Relaxed structures: RhAl

A uniaxial stress strained RhAl along [110]. Positive strain is tensile. The atoms and the rest of the lattice relaxed, so that the only stress is the imposed one.

RhAl (Pm-3m), relaxed in r2SCAN+D3(BJ) (our DFT code):
{"group": "Pm-3m", "cell": {"a": 2.963}, "sites": [["Al", "1b", 0.5, 0.5, 0.5], ["Rh", "1a", 0, 0, 0]]}

RhAl (Pm-3m), relaxed in vdW-DF-cx (SIESTA):
{"group": "Pm-3m", "cell": {"a": 2.99}, "sites": [["Al", "1b", 0.5, 0.5, 0.5], ["Rh", "1a", 0, 0, 0]]}

RhAl (Pm-3m), -2% uniaxial strain along [110], relaxed in r2SCAN (our DFT code):
{"group": "Cmmm", "cell": {"a": 4.127, "b": 4.228, "c": 3.002}, "sites": [["Al", "2c", 0, 0.5, 0.5], ["Rh", "2a", 0, 0, 0]]}

RhAl (Pm-3m), -2% uniaxial strain along [110], relaxed in PBEsol (our DFT code):
{"group": "Cmmm", "cell": {"a": 4.119, "b": 4.216, "c": 3.0}, "sites": [["Al", "2c", 0, 0.5, 0.5], ["Rh", "2a", 0, 0, 0]]}

RhAl (Pm-3m), -2% uniaxial strain along [110], relaxed in r2SCAN+D3(BJ) (our DFT code):
{"group": "Cmmm", "cell": {"a": 4.107, "b": 4.208, "c": 2.986}, "sites": [["Al", "2c", 0, 0.5, 0.5], ["Rh", "2a", 0, 0, 0]]}

RhAl (Pm-3m), -2% uniaxial strain along [110], relaxed in HSE06 (our DFT code):
{"group": "Cmmm", "cell": {"a": 4.114, "b": 4.224, "c": 2.984}, "sites": [["Al", "2c", 0, 0.5, 0.5], ["Rh", "2a", 0, 0, 0]]}

RhAl (Pm-3m), -2% uniaxial strain along [110], relaxed in vdW-DF-cx (SIESTA):
{"group": "Cmmm", "cell": {"a": 4.144, "b": 4.239, "c": 3.021}, "sites": [["Al", "2c", 0, 0.5, 0.5], ["Rh", "2a", 0, 0, 0]]}

RhAl (Pm-3m), -1% uniaxial strain along [110], relaxed in r2SCAN (our DFT code):
{"group": "Cmmm", "cell": {"a": 4.169, "b": 4.22, "c": 2.988}, "sites": [["Al", "2c", 0, 0.5, 0.5], ["Rh", "2a", 0, 0, 0]]}

RhAl (Pm-3m), -1% uniaxial strain along [110], relaxed in PBEsol (our DFT code):
{"group": "Cmmm", "cell": {"a": 4.161, "b": 4.211, "c": 2.984}, "sites": [["Al", "2c", 0, 0.5, 0.5], ["Rh", "2a", 0, 0, 0]]}

RhAl (Pm-3m), -1% uniaxial strain along [110], relaxed in r2SCAN+D3(BJ) (our DFT code):
{"group": "Cmmm", "cell": {"a": 4.149, "b": 4.2, "c": 2.973}, "sites": [["Al", "2c", 0, 0.5, 0.5], ["Rh", "2a", 0, 0, 0]]}

RhAl (Pm-3m), -1% uniaxial strain along [110], relaxed in HSE06 (our DFT code):
{"group": "Cmmm", "cell": {"a": 4.156, "b": 4.211, "c": 2.976}, "sites": [["Al", "2c", 0, 0.5, 0.5], ["Rh", "2a", 0, 0, 0]]}

RhAl (Pm-3m), -1% uniaxial strain along [110], relaxed in vdW-DF-cx (SIESTA):
{"group": "Cmmm", "cell": {"a": 4.186, "b": 4.233, "c": 3.005}, "sites": [["Al", "2c", 0, 0.5, 0.5], ["Rh", "2a", 0, 0, 0]]}

RhAl (Pm-3m), +1% uniaxial strain along [110], relaxed in r2SCAN (our DFT code):
{"group": "Cmmm", "cell": {"a": 4.202, "b": 4.253, "c": 2.969}, "sites": [["Al", "2c", 0, 0.5, 0.5], ["Rh", "2a", 0, 0, 0]]}

RhAl (Pm-3m), +1% uniaxial strain along [110], relaxed in PBEsol (our DFT code):
{"group": "Cmmm", "cell": {"a": 4.194, "b": 4.245, "c": 2.962}, "sites": [["Al", "2c", 0, 0.5, 0.5], ["Rh", "2a", 0, 0, 0]]}

RhAl (Pm-3m), +1% uniaxial strain along [110], relaxed in r2SCAN+D3(BJ) (our DFT code):
{"group": "Cmmm", "cell": {"a": 4.181, "b": 4.233, "c": 2.955}, "sites": [["Al", "2c", 0, 0.5, 0.5], ["Rh", "2a", 0, 0, 0]]}

RhAl (Pm-3m), +1% uniaxial strain along [110], relaxed in HSE06 (our DFT code):
{"group": "Cmmm", "cell": {"a": 4.185, "b": 4.24, "c": 2.962}, "sites": [["Al", "2c", 0, 0.5, 0.5], ["Rh", "2a", 0, 0, 0]]}

RhAl (Pm-3m), +1% uniaxial strain along [110], relaxed in vdW-DF-cx (SIESTA):
{"group": "Cmmm", "cell": {"a": 4.223, "b": 4.271, "c": 2.978}, "sites": [["Al", "2c", 0, 0.5, 0.5], ["Rh", "2a", 0, 0, 0]]}

RhAl (Pm-3m), +2% uniaxial strain along [110], relaxed in r2SCAN (our DFT code):
{"group": "Cmmm", "cell": {"a": 4.193, "b": 4.295, "c": 2.961}, "sites": [["Al", "2c", 0, 0.5, 0.5], ["Rh", "2a", 0, 0, 0]]}

RhAl (Pm-3m), +2% uniaxial strain along [110], relaxed in PBEsol (our DFT code):
{"group": "Cmmm", "cell": {"a": 4.186, "b": 4.287, "c": 2.954}, "sites": [["Al", "2c", 0, 0.5, 0.5], ["Rh", "2a", 0, 0, 0]]}

RhAl (Pm-3m), +2% uniaxial strain along [110], relaxed in AM05 (Quantum ESPRESSO):
{"group": "Cmmm", "cell": {"a": 4.186, "b": 4.286, "c": 2.952}, "sites": [["Al", "2c", 0, 0.5, 0.5], ["Rh", "2a", 0, 0, 0]]}

RhAl (Pm-3m), +2% uniaxial strain along [110], relaxed in r2SCAN+D3(BJ) (our DFT code):
{"group": "Cmmm", "cell": {"a": 4.172, "b": 4.275, "c": 2.947}, "sites": [["Al", "2c", 0, 0.5, 0.5], ["Rh", "2a", 0, 0, 0]]}

RhAl (Pm-3m), +2% uniaxial strain along [110], relaxed in HSE06 (our DFT code):
{"group": "Cmmm", "cell": {"a": 4.173, "b": 4.282, "c": 2.957}, "sites": [["Al", "2c", 0, 0.5, 0.5], ["Rh", "2a", 0, 0, 0]]}

RhAl (Pm-3m), +2% uniaxial strain along [110], relaxed in vdW-DF-cx (SIESTA):
{"group": "Cmmm", "cell": {"a": 4.213, "b": 4.313, "c": 2.971}, "sites": [["Al", "2c", 0, 0.5, 0.5], ["Rh", "2a", 0, 0, 0]]}

RhAl (Pm-3m), +2% uniaxial strain along [110], other dimensions held, relaxed in r2SCAN (our DFT code):
{"group": "Cmmm", "cell": {"a": 4.211, "b": 4.295, "c": 2.978}, "sites": [["Al", "2c", 0, 0.5, 0.5], ["Rh", "2a", 0, 0, 0]]}

RhAl (Pm-3m), +2% uniaxial strain along [110], other dimensions held, relaxed in PBEsol (our DFT code):
{"group": "Cmmm", "cell": {"a": 4.203, "b": 4.287, "c": 2.972}, "sites": [["Al", "2c", 0, 0.5, 0.5], ["Rh", "2a", 0, 0, 0]]}

RhAl (Pm-3m), +2% uniaxial strain along [110], other dimensions held, relaxed in r2SCAN+D3(BJ) (our DFT code):
{"group": "Cmmm", "cell": {"a": 4.191, "b": 4.275, "c": 2.963}, "sites": [["Al", "2c", 0, 0.5, 0.5], ["Rh", "2a", 0, 0, 0]]}

RhAl (Pm-3m), +2% uniaxial strain along [110], other dimensions held, relaxed in HSE06 (our DFT code):
{"group": "Cmmm", "cell": {"a": 4.198, "b": 4.282, "c": 2.968}, "sites": [["Al", "2c", 0, 0.5, 0.5], ["Rh", "2a", 0, 0, 0]]}

RhAl (Pm-3m), +2% uniaxial strain along [110], other dimensions held, relaxed in vdW-DF-cx (SIESTA):
{"group": "Cmmm", "cell": {"a": 4.228, "b": 4.313, "c": 2.99}, "sites": [["Al", "2c", 0, 0.5, 0.5], ["Rh", "2a", 0, 0, 0]]}
